BiNi6PO12 (F-43m)

The starting structure is that of BiMn6PO12 (F-43m), with Mn replaced by Ni.

VASP relaxed the atoms and the lattice in PBE+U, with PBE PAW potentials (O, P, Ni_pv, Bi), a 520 eV cutoff, Gaussian smearing of 0.05 eV, U = 6.2 eV on Ni d and 4×4×4 k-points along the computed cell's own vectors. r2SCAN was run once at that geometry, with no U, from the same starting spins. The spins are collinear and spin–orbit coupling is left out, so no moment has an orbital part. An atom's moment is the part within a sphere round it, so the atoms' moments needn't add up to the cell's. In a test, such moments on V to Ni lay typically 0.2 to 0.4 μB from measured ordered moments. In a test, a search of spin orders like the one below ended with antiparallel spins for three in four known antiferromagnets, and with parallel ones for seven in eight ferromagnets.

Computing times, on virtual CPUs of a shared Intel Xeon server
Method | k-points | Work | Runs | Total CPU time
PBE+U (VASP) | 4×4×4 | 1 cell of 20 atoms, relaxed | 10 | 4.8 h
r2SCAN (VASP) | 4×4×4 | 1 cell of 20 atoms, fixed geometry | 1 | 23 min
A total includes any relaxation, mostly from another method's geometry, and further runs for band edges, spin states, other properties or references, whose cells and meshes can differ.

In a metal, r2SCAN tends to overstate moments. The PBE+U formation energy is against the pure elements, each relaxed by the same method but with no U on Ni. It includes the fitted corrections of Wang et al. (2021) that the Materials Project uses: −0.687 eV for each O and −2.541 eV for each Ni. In a test on known compounds, such values lay typically 0.05 eV per atom from measured enthalpies, and over 0.18 in one case of ten. It doesn't show whether the crystal is stable against other compounds.

The crystal is cubic, F-43m (No. 216), with a = 9.507 Å. These and the sites are of the conventional cell, and the computed one has 20 atoms.

Element | Site | Position | Spin moment in PBE+U (μB) | Spin moment in r2SCAN (μB)
O | 16e | 0.1374, 0.1374, 0.8626 | −0.05 | 0.06
O | 16e | 0.1411, 0.1411, 0.1411 | −0.06 | 0.03
O | 16e | 0.0936, 0.0936, 0.5936 | 0.07 | 0.13
P | 4b | 0, 0, 1/2 | 0.00 | 0.00
Ni | 24g | 0.0050, 1/4, 3/4 | 1.67 | 1.48
Bi | 4a | 0, 0, 0 | 0.02 | −0.01

Property | Method and value
Net spin moment of the 20-atom cell | PBE+U gives 10.00 μB, r2SCAN gives 10.00 μB
Formation energy | PBE+U gives −1.482 eV/atom
Volume | PBE+U gives 10.74 Å³ per atom

In PBE+U the state given has parallel spins, and no gap or one of under 0.1 eV. Its spins started with sizes of 1 μB on Ni. The crystal was first relaxed from a start with parallel spins, and two other patterns of signs were then tried at that geometry. The first state is the one given. The nearest other had antiparallel spins that don't cancel, with a net moment of 6.00 μB for this cell, and lay 26 meV per atom of Ni above it. An order that wasn't tried may lie lower. The relaxation kept the symmetry of the atoms and their starting spins. Any distortions of under 0.02 Å were then averaged out.